RbMgCrCl6 (P312)

RbMgCrCl6 was built from RbMgCrBr6 (P312) by replacing Br by Cl.

The geometry is from HSE06 (VASP, 500 eV cutoff) under symmetry constraints. Single-point runs followed with SCAN (GPAW). Values from r2SCAN (VASP) and the machine-learned potential PET-OMat-S follow a separate relaxation.

Computing times, on virtual CPUs of a shared Intel Xeon server
Method | k-points | One run
HSE06 (VASP) | 3×3×2 | not given
r2SCAN (VASP) | 5×5×3 | not given
SCAN (GPAW) | 5×5×3 | 6.4 min on 4 CPUs
M08-HX (VASP) | 3×3×2 | not given
HSE06+BSE (VASP) | 4×4×3 | not given
PET-OMat-S | n/a | under 1 s on 1 CPU
PBEsol+DMFT (w2dynamics) | 6×6×4 | not given
One run is the wall time to compute the 9-atom cell from scratch, at fixed geometry with those k-points, plus any analysis of its bands, orbitals and charges, which differs between methods. Semilocal runs correct the energies, forces and stresses of HSE06 (VASP) for a coarse k-mesh, and a single run's time leaves them out. The time of a method with +BSE in its name includes its semilocal bands and screening, but not the run whose gap it borrows. DMFT's k-points and times are for primitive cells, which can have fewer atoms, and one run covers its bands and all the iterations of its loop.

The HSE06 k-mesh is coarse, which can put its gap about 0.05 eV off. The spins were started parallel, and another order may lie lower.

The crystal is trigonal, P312 (No. 149), with a = 6.337 Å, c = 7.425 Å. Its sites are Mg 1d (1/3, 2/3, 1/2); Cr 1f (2/3, 1/3, 1/2); Cl 6l (0.3772, 0.0168, 0.316); Rb 1a (0, 0, 0). Rb has 6 Cl at 3.32 Å; Mg has 6 Cl at 2.50 Å; Cr has 6 Cl at 2.36 Å.

At 0 K, PET-OMat-S finds no imaginary vibration in a supercell of 72 atoms.

Band gap (eV): HSE06 gives 4.17, r2SCAN gives 2.66, SCAN gives 3.14
Formation energy (eV/atom): HSE06 gives −1.780, r2SCAN gives −1.898, PET-OMat-S gives −1.773
Spin moment per atom (μB): HSE06 gives 0.33, r2SCAN gives 0.33, SCAN gives 0.33
Volume per atom (Å³): HSE06 gives 28.70, r2SCAN gives 28.15, PET-OMat-S gives 29.10
Bulk modulus (GPa): PET-OMat-S gives 18

M08-HX typically makes a semiconductor's gap 2.1 eV too wide. The hybrid M08-HX in the program VASP disagrees on the band gap, giving 7.02 eV. LDA in the program GPAW disagrees on the band gap, giving 1.61 eV. Dynamical mean-field theory (PBEsol+DMFT in w2dynamics; U = 5.7 eV and J = 0.7 eV on Cr d; a static U of 4 eV on Cl p) describes the paramagnet at 600 K. Such results depend on U and J, and a gap is typically 0.6 eV off. The paramagnet is an insulator, whose states are 72% Cr d just below the gap and 68% just above. It has a gap of about 2.2 eV and unscreened d moments of up to 3.1 μB. Excitons were added by the Bethe-Salpeter equation (HSE06+BSE, in VASP), on r2SCAN bands moved rigidly to the gap of HSE06. In tests, such excitons' binding energies lay 10 to 90% above those of published calculations. The ions are held still. In a polar crystal their screening weakens the real binding, at times severalfold if it is well under 1 eV. In a magnet the binding energy is rough, and excitons that flip a spin are left out. HSE06's gap is often 1 to 3 eV too narrow in a wide-gap crystal, and about 1 eV in a thin film, which puts the excitons too low by as much, and an index up to 15% too high. In HSE06+BSE, the lowest direct exciton's binding energy is 3.82 eV and the lowest bright exciton's energy is 2.93 eV. The binding energy counts from the smallest direct gap, and that exciton is dark or weak.